Relaxed structures: CdSbS2Br

In CdSbS2Br, a fraction x of the Sb atoms was replaced by In. Every composition used one cell of 10 atoms with 2 of these sites, and the atoms and the lattice relaxed.

CdSbS2Br (C2/m), relaxed in PBE (GPAW):
{"group": "C2/m", "cell": {"a": 13.218, "b": 3.971, "c": 9.842, "beta": 91.59}, "sites": [["Br", "4i", 0.1333, 0.5, 0.9267], ["Cd", "2a", 0, 0, 0], ["Cd", "2c", 0, 0, 0.5], ["S", "4i", 0.0848, 0, 0.2636], ["S", "4i", 0.1463, 0.5, 0.5524], ["Sb", "4i", 0.2127, 0.5, 0.3173]]}

CdInS2Br (C2/m), relaxed in PBE (GPAW):
{"group": "C2/m", "cell": {"a": 13.264, "b": 3.875, "c": 10.622, "beta": 112.26}, "sites": [["Br", "4i", 0.1637, 0.5, 0.0707], ["Cd", "2a", 0, 0, 0], ["Cd", "2c", 0, 0, 0.5], ["In", "4i", 0.1715, 0.5, 0.3423], ["S", "4i", 0.0315, 0, 0.2699], ["S", "4i", 0.1717, 0.5, 0.5875]]}
